Relaxed structures: Ga7AlP6As2

One point defect at a time was put into Ga7AlP6As2: P vacancy (site 3 of 3); Ga vacancy (site 5 of 5). The perfect cell has 32 atoms. Its lattice was held, and the atoms relaxed.

A neutral P vacancy (site 3 of 3) in Ga7AlP6As2 (Cmm2), 32-atom cell, spin-polarized, relaxed in r2SCAN:
31
Lattice="0 -7.7891 0 -7.7896 0 0 3.8948 -3.8945 -11.0159" pbc="T T T"
Ga 0 -11.269 -10.829
P -1.857 -7.729 -9.812
P 1.857 -7.729 -9.812
P -1.966 -3.894 -9.677
P 1.966 -3.894 -9.677
Ga -1.918 -9.652 -8.379
Ga 1.918 -9.652 -8.379
Ga -1.911 -5.885 -8.326
Ga 1.911 -5.885 -8.326
As 0 -9.754 -6.887
As -3.895 -9.716 -6.944
As -3.895 -5.879 -6.907
As 0 -5.914 -6.814
Ga -3.895 -3.912 -5.481
Ga -3.895 -7.819 -5.405
Ga 0 -3.911 -5.423
Ga 0 -7.895 -5.319
P -5.823 -3.924 -4.092
P -1.967 -3.924 -4.092
P -5.797 -7.935 -3.986
P -1.993 -7.935 -3.986
Ga -5.859 -5.902 -2.782
Ga -1.931 -5.902 -2.782
Ga -5.683 -2.112 -2.503
Ga -2.106 -2.112 -2.503
P -3.895 -5.736 -1.451
P 0 -5.829 -1.391
P 0 -1.976 -1.386
Al -3.895 -3.548 -0.417
Al 0 -7.796 -0.083
Ga 0 -3.869 -0.007

A neutral P vacancy (site 3 of 3) in Ga7AlP6As2 (Cmm2), 32-atom cell, spin-polarized, relaxed in PBEsol:
31
Lattice="0 -7.7734 0 -7.7741 0 0 3.887 -3.8867 -10.993" pbc="T T T"
Ga 0 -11.254 -10.816
P -1.841 -7.711 -9.805
P 1.841 -7.711 -9.805
P -1.962 -3.892 -9.654
P 1.962 -3.892 -9.654
Ga -1.908 -9.63 -8.375
Ga 1.908 -9.63 -8.375
Ga -1.903 -5.88 -8.309
Ga 1.903 -5.88 -8.309
As -3.887 -9.694 -6.939
As 0 -9.736 -6.873
As -3.887 -5.871 -6.895
As 0 -5.909 -6.784
Ga -3.887 -3.903 -5.474
Ga -3.887 -7.805 -5.391
Ga 0 -3.901 -5.403
Ga 0 -7.889 -5.292
P -5.806 -3.912 -4.079
P -1.968 -3.912 -4.079
P -5.781 -7.929 -3.966
P -1.994 -7.929 -3.966
Ga -5.844 -5.891 -2.774
Ga -1.93 -5.891 -2.774
Ga -5.651 -2.11 -2.483
Ga -2.123 -2.11 -2.483
P 0 -5.81 -1.389
P -3.887 -5.708 -1.446
P 0 -1.975 -1.394
Al -3.887 -3.502 -0.443
Al 0 -7.783 -0.087
Ga 0 -3.857 -0.003

A neutral Ga vacancy (site 5 of 5) in Ga7AlP6As2 (Cmm2), 32-atom cell, relaxed in r2SCAN:
{"group": "Imm2", "cell": {"a": 7.789, "b": 7.79, "c": 22.032}, "sites": [["Al", "2b", 0, 0.5, 0.0058], ["Al", "2b", 0, 0.5, 0.5009], ["As", "4c", 0.2484, 0, 0.3117], ["As", "4c", 0.2498, 0, 0.8132], ["Ga", "2a", 0, 0, 0.2449], ["Ga", "2a", 0, 0, 0.5013], ["Ga", "2a", 0, 0, 0.7469], ["Ga", "2b", 0, 0.5, 0.2466], ["Ga", "2b", 0, 0.5, 0.7467], ["Ga", "8e", 0.2482, 0.2514, 0.8796], ["Ga", "8e", 0.2494, 0.2556, 0.6225], ["P", "4c", 0.2466, 0, 0.5641], ["P", "4c", 0.2485, 0, 0.0601], ["P", "4d", 0, 0.2491, 0.4396], ["P", "4d", 0, 0.2506, 0.6858], ["P", "4d", 0, 0.2508, 0.1846], ["P", "4d", 0, 0.2647, 0.9395]]}

A neutral Ga vacancy (site 5 of 5) in Ga7AlP6As2 (Cmm2), 32-atom cell, relaxed in PBEsol:
{"group": "Imm2", "cell": {"a": 7.773, "b": 7.774, "c": 21.986}, "sites": [["Al", "2a", 0, 0, 0.0019], ["Al", "2a", 0, 0, 0.5015], ["As", "4c", 0.2484, 0, 0.8135], ["As", "4c", 0.2495, 0.5, 0.8127], ["Ga", "2a", 0, 0, 0.2461], ["Ga", "2a", 0, 0, 0.7463], ["Ga", "2b", 0, 0.5, 0.2469], ["Ga", "2b", 0, 0.5, 0.5013], ["Ga", "2b", 0, 0.5, 0.7455], ["Ga", "8e", 0.2438, 0.2515, 0.8812], ["Ga", "8e", 0.2485, 0.2567, 0.1213], ["P", "4c", 0.2401, 0.5, 0.0574], ["P", "4c", 0.249, 0.5, 0.5632], ["P", "4d", 0, 0.248, 0.6841], ["P", "4d", 0, 0.2505, 0.4394], ["P", "4d", 0, 0.2507, 0.1848], ["P", "4d", 0, 0.2569, 0.9444]]}
